Relaxed structures: CsRbAg2ZrTe4

In CsRbAg2ZrTe4, one Te atom in 16 (site 1 of 2) was replaced by P or Bi. All runs used one cell of 36 atoms, in which the atoms and the lattice relaxed.

CsRbAg2ZrTe4 (P2), relaxed in HSE06:
{"group": "P2", "cell": {"a": 6.632, "b": 6.615, "c": 8.258, "beta": 112.57}, "sites": [["Ag", "1b", 0, 0.7409, 0.5], ["Ag", "1d", 0.5, 0.2398, 0.5], ["Cs", "1a", 0, 0.0007, 0], ["Rb", "1c", 0.5, 0.4903, 0], ["Te", "2e", 0.1605, 0.5017, 0.2886], ["Te", "2e", 0.3646, 0.9767, 0.7122], ["Zr", "1d", 0.5, 0.7389, 0.5]]}

P substituting for Te (site 1 of 2) in CsRbAg2ZrTe4 (P2), 1 in 16, spin-polarized, relaxed in HSE06:
36
Lattice="-3.407 6.5961 -7.6084 3.4042 6.5824 7.5978 9.8188 0.0041 -7.548" pbc="T T T"
Te -0.098 6.452 -9.784
Te 6.54 6.553 -9.847
Cs 3.222 6.599 -7.615
Rb 6.523 9.837 -7.56
Cs 9.785 0.084 -7.486
Rb 6.544 3.207 -7.526
Cs 9.791 6.579 -7.518
Te 3.332 3.309 -5.395
Te -0.091 6.445 -5.424
Te 6.495 6.443 -5.413
Te 3.323 9.874 -5.399
Te 9.955 9.904 -5.364
P 10.033 3.369 -5.099
Ag 8.307 4.807 -3.955
Ag -1.731 8.263 -3.998
Ag 4.901 1.58 -3.776
Zr -1.695 4.9 -3.815
Ag 1.614 4.885 -3.764
Zr 4.934 4.864 -3.793
Ag 4.914 8.163 -3.779
Ag 1.573 11.441 -3.792
Zr 4.891 11.455 -3.784
Ag 8.21 11.478 -3.767
Zr 11.48 4.837 -3.679
Ag 11.491 8.164 -3.723
Te -0.148 3.33 -2.159
Te 6.572 3.293 -2.249
Te -0.126 9.857 -2.154
Te 6.476 9.897 -2.163
Te 3.369 6.415 -2.149
Te 9.884 6.455 -2.118
Cs 6.599 6.584 0.036
Rb 3.26 9.807 -0.032
Rb 3.301 3.189 0.053
Te 3.206 6.373 2.178
Te 9.873 6.423 2.211

P substituting for Te (site 1 of 2) in CsRbAg2ZrTe4 (P2), 1 in 16, spin-polarized, relaxed in PBEsol:
36
Lattice="-3.2881 6.4551 -7.3459 3.3015 6.4365 7.324 9.6122 0.0226 -7.3319" pbc="T T T"
Ag 7.881 8.114 -11.209
Te 6.388 6.464 -9.499
Te -0.082 6.359 -9.405
Cs 3.179 6.458 -7.366
Rb 6.405 9.627 -7.37
Cs 9.57 0.108 -7.28
Cs 9.61 6.419 -7.285
Rb 6.519 3.128 -7.219
Te 3.226 3.203 -5.265
Te -0.041 6.367 -5.267
Te 6.396 6.354 -5.281
Te 3.221 9.628 -5.268
Te 9.689 9.677 -5.282
P 9.81 3.325 -5.081
Ag 8.124 4.669 -3.87
Ag 4.792 1.55 -3.656
Zr -1.64 4.798 -3.686
Ag 1.59 4.785 -3.657
Zr 4.829 4.768 -3.68
Zr 11.233 4.762 -3.657
Ag 4.817 7.996 -3.669
Ag 11.239 8.017 -3.666
Ag 1.569 11.204 -3.664
Zr 4.801 11.209 -3.672
Ag 8.041 11.237 -3.669
Te 6.473 3.188 -2.159
Te -0.075 3.212 -2.075
Te 3.256 6.33 -2.061
Te 9.615 6.377 -2.106
Te -0.065 9.592 -2.089
Te 6.405 9.643 -2.082
Cs 6.455 6.437 0.001
Rb 3.204 9.574 -0.036
Rb 3.169 3.135 0.064
Te 3.219 6.332 2.07
Te 9.66 6.323 2.066

P substituting for Te (site 1 of 2) in CsRbAg2ZrTe4 (P2), 1 in 16, spin-polarized, relaxed in r2SCAN:
36
Lattice="-3.3729 6.5663 -7.5755 3.3736 6.5499 7.561 9.7789 0.0088 -7.5372" pbc="T T T"
Te 6.51 6.55 -9.816
Te -0.092 6.442 -9.735
Cs 3.219 6.575 -7.592
Rb 6.508 9.782 -7.552
Cs 9.744 0.093 -7.479
Rb 6.553 3.176 -7.482
Cs 9.762 6.544 -7.497
Te 3.296 3.279 -5.385
Te -0.069 6.436 -5.404
Te 6.481 6.433 -5.407
Te 3.295 9.813 -5.393
Te 9.886 9.848 -5.372
P 9.982 3.358 -5.136
Ag 8.275 4.761 -3.985
Ag -1.746 8.234 -4.006
Ag 4.878 1.576 -3.764
Zr 4.91 4.845 -3.786
Zr -1.679 4.877 -3.796
Ag 1.61 4.863 -3.75
Ag 4.894 8.129 -3.77
Ag 1.578 11.392 -3.78
Zr 4.874 11.402 -3.776
Ag 8.175 11.43 -3.763
Zr 11.429 4.824 -3.71
Ag 11.436 8.135 -3.731
Te 6.567 3.266 -2.249
Te -0.1 9.79 -2.16
Te 6.476 9.834 -2.159
Te -0.118 3.296 -2.144
Te 3.337 6.406 -2.139
Te 9.815 6.444 -2.144
Cs 6.566 6.555 0.025
Rb 3.251 9.739 -0.03
Rb 3.261 3.167 0.057
Te 3.224 6.386 2.165
Te 9.829 6.411 2.182

Bi substituting for Te (site 1 of 2) in CsRbAg2ZrTe4 (P2), 1 in 16, spin-polarized, relaxed in HSE06:
36
Lattice="-3.4561 6.6167 -7.6226 3.3969 6.6338 7.6639 9.8421 -0.0677 -7.5715" pbc="T T T"
Te -0.12 6.454 -9.824
Te 6.555 6.46 -9.847
Rb 6.468 3.195 -7.613
Cs 3.201 6.602 -7.635
Cs 9.78 6.594 -7.558
Rb 6.484 9.837 -7.509
Te 3.334 3.301 -5.396
Te -0.101 6.411 -5.43
Te 6.439 6.499 -5.395
Te 3.28 9.928 -5.37
Bi 9.782 3.13 -5.322
Te 9.947 9.866 -5.306
Ag -1.627 8.231 -3.897
Ag 4.937 1.573 -3.797
Zr -1.706 4.88 -3.805
Ag 1.6 4.86 -3.763
Zr 4.903 4.884 -3.783
Ag 8.235 5.008 -3.805
Ag 4.854 8.196 -3.75
Ag 1.53 11.511 -3.774
Zr 4.858 11.5 -3.751
Ag 11.524 8.132 -3.69
Ag 8.195 11.482 -3.738
Zr 11.49 4.799 -3.643
Te 6.536 3.322 -2.217
Te -0.155 3.316 -2.147
Te 3.328 6.419 -2.133
Te -0.168 9.926 -2.125
Te 6.429 9.928 -2.129
Te 9.953 6.427 -2.043
Rb 3.375 3.185 0.048
Rb 3.257 9.849 0.038
Cs -0.033 13.203 0.026
Cs 6.595 6.606 0.075
Te 3.173 6.392 2.225
Te 9.91 6.445 2.274

Bi substituting for Te (site 1 of 2) in CsRbAg2ZrTe4 (P2), 1 in 16, spin-polarized, relaxed in PBEsol:
36
Lattice="-3.3407 6.4707 -7.3658 3.2978 6.4835 7.3957 9.6317 -0.0492 -7.3549" pbc="T T T"
Te -0.102 6.352 -9.463
Te 6.395 6.396 -9.521
Rb 6.324 3.117 -7.387
Cs 3.151 6.457 -7.395
Cs 9.586 6.47 -7.334
Rb 6.362 9.615 -7.329
Bi 9.54 3.058 -5.27
Te -0.041 6.311 -5.269
Te 6.333 6.389 -5.282
Te 3.207 3.191 -5.249
Te 9.688 9.628 -5.192
Te 3.181 9.668 -5.249
Ag -1.6 8.056 -3.777
Ag 4.83 1.54 -3.684
Zr -1.648 4.778 -3.659
Zr 4.799 4.779 -3.674
Ag 8.057 4.873 -3.724
Zr 4.772 11.245 -3.656
Ag 1.529 11.271 -3.669
Zr 11.24 4.721 -3.604
Ag 1.573 4.755 -3.619
Ag 4.761 8.017 -3.65
Ag 11.282 7.984 -3.592
Ag 8.023 11.246 -3.644
Te 6.453 3.209 -2.141
Te -0.089 9.672 -2.059
Te 6.357 9.667 -2.058
Te -0.091 3.213 -2.001
Te 3.234 6.329 -2.033
Te 9.689 6.341 -2.004
Rb 3.278 3.116 0.039
Cs 6.449 6.454 0.047
Rb 3.196 9.608 0.023
Cs -0.021 12.885 0.014
Te 3.164 6.344 2.116
Te 9.704 6.347 2.124

Bi substituting for Te (site 1 of 2) in CsRbAg2ZrTe4 (P2), 1 in 16, spin-polarized, relaxed in r2SCAN:
36
Lattice="-3.4246 6.5827 -7.5998 3.3708 6.5983 7.6375 9.7949 -0.0616 -7.563" pbc="T T T"
Te -0.114 6.438 -9.79
Te 6.516 6.459 -9.823
Rb 6.427 3.166 -7.615
Cs 3.193 6.575 -7.618
Cs 9.738 6.562 -7.543
Rb 6.458 9.77 -7.512
Te 3.296 3.268 -5.386
Te -0.08 6.401 -5.418
Te 6.426 6.479 -5.394
Te 3.249 9.858 -5.367
Bi 9.718 3.112 -5.34
Te 9.874 9.806 -5.308
Ag -1.625 8.204 -3.897
Ag 4.916 1.567 -3.79
Ag 1.594 4.842 -3.751
Zr -1.692 4.86 -3.791
Zr 4.88 4.86 -3.778
Ag 8.204 4.974 -3.814
Zr 4.841 11.439 -3.751
Ag 1.535 11.458 -3.768
Zr 11.434 4.784 -3.654
Ag 11.466 8.102 -3.692
Ag 4.836 8.155 -3.748
Ag 8.157 11.435 -3.736
Te 6.529 3.291 -2.214
Te -0.13 3.288 -2.129
Te 3.299 6.408 -2.124
Te -0.133 9.858 -2.123
Te 6.427 9.858 -2.129
Te 9.883 6.42 -2.05
Rb 3.346 3.157 0.042
Rb 3.247 9.773 0.039
Cs -0.027 13.131 0.019
Cs 6.557 6.574 0.069
Te 3.181 6.392 2.215
Te 9.867 6.43 2.246
